Relaxed structures from a DFT study of In2O3 (Ia-3) with Cl on 2.08% of the O sites (9.5×10²⁰ cm⁻³); periodic array of neutral dopants, at the undoped r2SCAN lattice

They can include metastable forms, forms that only their symmetry keeps from distorting, and reference structures, such as a clean host or a free molecule. Many lattices were held, and may come from another functional.

A doped cell (1 Cl, 32 In and 47 O atoms), relaxed in r2SCAN on the undoped crystal's lattice:
80
Lattice="10.1568 0 0 0 10.1568 0 0 0 10.1568" pbc="T T T"
In 7.57 2.19 0.03
In 2.541 2.883 0.009
In 5.066 5.082 0.007
In 10.146 5.139 0.049
In 7.604 7.284 0.015
In 2.553 7.945 0.003
O 3.658 1.331 0.944
O 8.742 8.822 0.946
O 6.482 3.743 0.984
O 1.441 6.425 0.985
O 9.185 1.423 1.328
O 0.955 3.653 1.336
O 6.051 6.491 1.346
O 4.125 8.713 1.323
O 6.409 0.958 1.414
O 3.729 4.102 1.429
O 1.341 9.178 1.411
O 8.806 6.058 1.457
In 5.1 2.552 2.164
In 0.01 7.596 2.169
In 2.199 5.09 2.539
In 2.911 10.122 2.496
In 7.931 10.14 2.507
In 7.281 5.062 2.559
In 0.002 2.525 2.874
In 5.079 7.599 2.878
O 1.399 0.958 3.622
O 6.413 9.168 3.649
O 4.217 1.36 3.663
O 8.828 4.081 3.694
O 3.746 6.037 3.658
O 9.111 8.628 3.665
O 6.056 3.634 3.751
O 0.968 6.512 3.753
O 8.75 1.286 4.084
O 1.445 3.747 4.08
O 6.507 6.403 4.108
O 3.654 8.806 4.1
In 2.775 2.296 4.843
In 0.003 9.951 4.861
In 7.635 2.859 5.102
In -0.001 5.078 5.103
In 5.105 5.089 5.087
In 2.552 7.266 5.079
In 7.588 7.938 5.086
In 5.09 10.118 5.085
O 6.493 1.332 6.048
O 3.678 3.758 6.036
O 1.439 8.856 6.038
O 8.734 6.439 6.053
Cl 0.808 1.675 6.292
O 3.692 0.989 6.442
O 4.111 6.507 6.423
O 6.056 8.725 6.427
O 9.146 3.714 6.52
O 6.411 4.104 6.514
O 1.341 6.065 6.511
O 8.838 9.202 6.452
In 5.075 2.541 7.279
In 10.149 7.632 7.279
In 7.298 0.006 7.603
In 2.876 5.087 7.621
In 7.922 5.132 7.62
In 2.278 10.101 7.653
In 5.095 7.604 7.962
In 10.021 2.706 8.248
O 6.402 6.058 8.749
O 3.78 9.166 8.737
O 8.797 1.004 8.758
O 6.039 1.423 8.807
O 4.087 3.657 8.808
O 1.324 4.17 8.79
O 9.18 6.536 8.83
O 0.998 8.739 8.805
O 1.417 1.356 9.14
O 3.65 6.415 9.187
O 6.526 8.826 9.173
O 8.624 3.84 9.317
In 5.096 10.147 10.148
In 0.005 10.156 10.151
